Crystal record: AlZrCSi (P4/mmm)

This crystal was built from HfZrCSi (P4/mmm; itself made from HfZrC2 by substitution) by replacing Hf by Al.

Method
The geometry is from PBEsol (420 eV cutoff) under symmetry constraints. Values from the machine-learned potential MACE-MPA-0 and r2SCAN follow a separate relaxation.

Computing times, on virtual CPUs of a shared Intel Xeon (Granite Rapids) server
Method | k-points | One run
PBEsol | 12×12×8 | 16 s on 1 CPU
r2SCAN | 12×12×8 | 71 s on 1 CPU
MACE-MPA-0 | n/a | under 1 s on 1 CPU
One run is the wall time to compute the 4-atom cell from scratch, at fixed geometry with those k-points, plus any analysis of its bands, orbitals and charges, which differs between methods.

A machine-learned potential finds that this structure, once disturbed, distorts and gains at least 339 meV per atom. The density of states is a broadened average over interpolated bands, and can be 20% or more from the value at the Fermi level itself. The formation energy's elemental references include diamond-cubic C. The Fermi velocity is from interpolated bands, which at times puts it 10 to 20% too low.

Structure
The crystal is tetragonal (P4/mmm). Its primitive cell in extended XYZ format, in Å:
4
Lattice="3.3962 0 0 0 3.3962 0 0 0 5.3565" pbc="T T T"
C 0 0 2.678
Si 1.698 1.698 0
Zr 1.698 1.698 2.678
Al 0 0 0

Properties
Formation energy (eV/atom): PBEsol gives 0.241, MACE-MPA-0 gives 0.166, r2SCAN gives 0.212
Volume per atom (Å³): PBEsol gives 15.45, MACE-MPA-0 gives 15.76, r2SCAN gives 15.82
Bulk modulus (GPa): PBEsol gives 125, MACE-MPA-0 gives 113
Density of states at E_F (states/eV per atom): PBEsol gives 0.52, r2SCAN gives 0.50
Shear modulus (GPa): PBEsol gives 26, MACE-MPA-0 gives 35
Highest phonon at Γ (cm⁻¹): PBEsol gives 475, MACE-MPA-0 gives 439
Mean Fermi velocity (10⁵ m/s): PBEsol gives 5.6, r2SCAN gives 5.8

It has no band gap in PBEsol, and the states at the Fermi level are mainly Si p and Zr d.

Stability
At 0 K, PBEsol finds it unstable, with imaginary vibration at the zone centre (down to 274i cm⁻¹). In PBEsol it is unstable against its elements.